Relaxed structures: Ga3AlO6

Shear strain was applied to Ga3AlO6 between [100] and [010]. The strain is the decrease of the right angle between them, in hundredths of a radian. Indices refer to the conventional cell of the ordered crystal (Cm). Only the atoms relaxed in the strained cells.

Ga3AlO6 (Cm), +0.75% shear strain between [100] and [010], relaxed in PBEsol (VASP):
10
Lattice="0.0113 3.0065 0 1.3938 0.0052 -5.604 -6.0799 -1.526 0.0001" pbc="T T T"
O -2.787 1.487 -4.995
Ga -0.027 0.007 -4.477
O 0.994 1.507 -4.165
Ga -3.189 -0.013 -3.829
O -1.309 -0.006 -3.108
O -3.319 1.494 -2.415
Al -1.489 1.5 -1.769
O 0.353 1.503 -1.444
Ga -4.703 1.477 -1.155
O -1.82 -0.002 -0.662

Ga3AlO6 (Cm), +1.5% shear strain between [100] and [010], relaxed in PBEsol (VASP):
10
Lattice="0.0225 3.0065 0 1.3938 0.0105 -5.604 -6.0856 -1.5488 0.0001" pbc="T T T"
O -2.781 1.47 -4.995
Ga -0.027 0.014 -4.477
O 1 1.511 -4.165
Ga -3.189 -0.027 -3.829
O -1.309 -0.013 -3.108
O -3.313 1.486 -2.415
Al -1.483 1.496 -1.769
O 0.359 1.504 -1.444
Ga -4.698 1.452 -1.155
O -1.82 -0.003 -0.662

Ga3AlO6 (Cm), +2.25% shear strain between [100] and [010], relaxed in PBEsol (VASP):
10
Lattice="0.0338 3.0065 0 1.3938 0.0157 -5.604 -6.0912 -1.5716 0.0001" pbc="T T T"
O -2.776 1.454 -4.995
Ga -0.027 0.02 -4.477
O 1.005 1.514 -4.165
Ga -3.189 -0.04 -3.829
O -1.309 -0.02 -3.108
O -3.307 1.477 -2.415
Al -1.477 1.493 -1.769
O 0.365 1.504 -1.444
Ga -4.692 1.427 -1.156
O -1.82 -0.004 -0.662
